Monoclinic Ti4Ta3CrN6 from first principles

This crystal was modelled from Ti2W2N3 (I4/mmm; itself made from Nb4N3 by substitution) by replacing W by Cr, then replacing 75% of the Cr by Ta in an ordered pattern.

How was it computed?
We optimised the atoms and lattice with plane-wave r2SCAN in VASP, keeping the symmetry. For comparison we relaxed it with the machine-learned potential PET-OMat-S.

Computing times, on virtual CPUs of a shared Intel Xeon server
Method | k-points | One run
r2SCAN (VASP) | 7×7×6 | not given
PET-OMat-S | n/a | under 1 s on 1 CPU
PBEsol+DMFT (w2dynamics) | 8×8×6 | 17 min on 8 CPUs
One run is the wall time to compute the 14-atom cell from scratch, at fixed geometry with those k-points, plus any analysis of its bands, orbitals and charges, which differs between methods. DMFT's k-points and times are for primitive cells, which can have fewer atoms, and one run covers its bands and all the iterations of its loop.

The properties listed below are for a state with no moment on Cr. The density of states is a broadened average over interpolated bands, and can be 20% or more from the value at the Fermi level itself.

Where are the atoms?
The crystal is monoclinic (C2/m). Its primitive cell in extended XYZ format, in Å:
14
Lattice="-2.1305 2.115 -4.2136 2.1305 -2.115 -4.2136 -4.2786 -4.2477 0" pbc="T T T"
N -2.144 -4.243 -6.283
N -0.004 -2.119 -2.115
N -2.144 -4.243 -2.144
N -0.004 -2.119 -6.312
N -2.148 -6.297 -4.214
N -2.14 -2.189 -4.214
Ti -4.263 -4.22 -2.076
Ti -2.155 -2.152 -6.289
Ti -4.263 -4.22 -6.351
Ti -2.155 -2.152 -2.138
Ta -4.274 -2.128 -4.214
Ta -0.004 -2.119 -4.214
Ta -2.135 -0.004 -4.214
Cr -2.144 -4.243 -4.214

What is known of its stability?
At 0 K, PET-OMat-S finds no imaginary vibration in a supercell of 56 atoms. Its r2SCAN energy of mixing from Ti2Cr2N3 and Ti2Ta2N3 in the I4/mmm structure is +10 meV/atom.

What does the calculation predict?
Property | Method and value
Formation energy (eV/atom) | r2SCAN gives −1.376, PET-OMat-S gives −1.282
Volume per atom (Å³) | r2SCAN gives 10.89, PET-OMat-S gives 11.04
Bulk modulus (GPa) | PET-OMat-S gives 235
Density of states within 0.4 eV of E_F (states/eV per atom) | r2SCAN gives 0.48

It has no band gap in r2SCAN, and the states at the Fermi level are mainly Ti d, Cr d and Ta d. Dynamical mean-field theory (PBEsol+DMFT in w2dynamics; U = 5.7 eV and J = 0.7 eV on Cr d; U = 4.6 eV and J = 0.57 eV on Ti d; a static U of 6 eV on N p) describes the paramagnet at 600 K. Such results depend on U and J, and some true Mott insulators stay metals. The paramagnet is a Fermi liquid. It has a mass enhancement of 1.4 and unscreened d moments of up to 0.9 μB.